Crystal record: AgAlV3O8 (Cm)

The starting structure is that of NaAlTi3O8 (Cm), with Ti replaced by V, and Na replaced by Ag.

Method
VASP relaxed the atoms and the lattice in PBE+U, with PBE PAW potentials (O, Al, V_pv, Ag), a 520 eV cutoff, Gaussian smearing of 0.05 eV, U = 3.25 eV on V d and 6×6×4 k-points along the computed cell's own vectors. r2SCAN was run once at that geometry, with no U, from the same starting spins. The spins are collinear and spin–orbit coupling is left out, so no moment has an orbital part. An atom's moment is the part within a sphere round it, so the atoms' moments needn't add up to the cell's. In a test, such moments on V to Ni lay typically 0.2 to 0.4 μB from measured ordered moments. In a test, a search of spin orders like the one below ended with antiparallel spins for three in four known antiferromagnets, and with parallel ones for seven in eight ferromagnets.

Computing times, on virtual CPUs of a shared Intel Xeon server
Method | k-points | Work | Runs | Total CPU time
PBE+U (VASP) | 6×6×4 | 1 cell of 13 atoms, relaxed | 7 | 6.2 h
r2SCAN (VASP) | 6×6×4 | 1 cell of 13 atoms, fixed geometry | 1 | 48 min
A total includes any relaxation, mostly from another method's geometry, and further runs for band edges, spin states, other properties or references, whose cells and meshes can differ.

The PBE+U formation energy is against the pure elements, each relaxed by the same method but with no U on V. It includes the fitted corrections of Wang et al. (2021) that the Materials Project uses: −0.687 eV for each O and −1.700 eV for each V. In a test on known compounds, such values lay typically 0.05 eV per atom from measured enthalpies, and over 0.18 in one case of ten. It doesn't show whether the crystal is stable against other compounds.

Results
Net spin moment of the 13-atom cell: PBE+U gives 3.00 μB, r2SCAN gives 3.00 μB
Formation energy: PBE+U gives −2.370 eV/atom
Volume: PBE+U gives 11.02 Å³ per atom

In PBE+U the state given has parallel spins, and a gap at the computed k-points. Its spins started with sizes of 3 μB on V. The crystal was first relaxed from a start with parallel spins, and two other patterns of signs were then tried at that geometry. The first state is the one given. The nearest other had antiparallel spins that cancel, and lay 9 meV per atom of V above it. So small a difference leaves the true order open. The relaxation kept the symmetry of the atoms and their starting spins. Any distortions of under 0.02 Å were then averaged out.

Structure
The crystal is monoclinic, Cm (No. 8), with a = 12.280 Å, b = 3.801 Å, c = 6.439 Å, β = 107.5°. These and the sites are of the conventional cell, and the computed one has 13 atoms.

Element | Site | Position | Spin moment in PBE+U (μB) | Spin moment in r2SCAN (μB)
O | 2a | 0.5591, 0, 0.3633 | −0.03 | −0.03
O | 2a | 0.4410, 0, 0.6211 | −0.04 | −0.07
O | 2a | 0.6327, 0, 0.0008 | −0.06 | −0.07
O | 2a | 0.3686, 0, 0.9808 | −0.08 | −0.11
O | 2a | 0.7583, 0, 0.6370 | −0.01 | −0.01
O | 2a | 0.2323, 0, 0.3453 | −0.01 | −0.01
O | 2a | 0.8589, 0, 0.2880 | −0.05 | −0.05
O | 2a | 0.1362, 0, 0.6977 | −0.03 | −0.02
Al | 2a | 0.7025, 0, 0.3051 | 0.00 | 0.00
V | 2a | 0.6074, 0, 0.7116 | 1.06 | 1.00
V | 2a | 0.3983, 0, 0.3140 | 1.10 | 1.19
V | 2a | 0.2957, 0, 0.7032 | 1.06 | 1.05
Ag | 2a | 0.0091, 0, 0.0320 | −0.02 | −0.02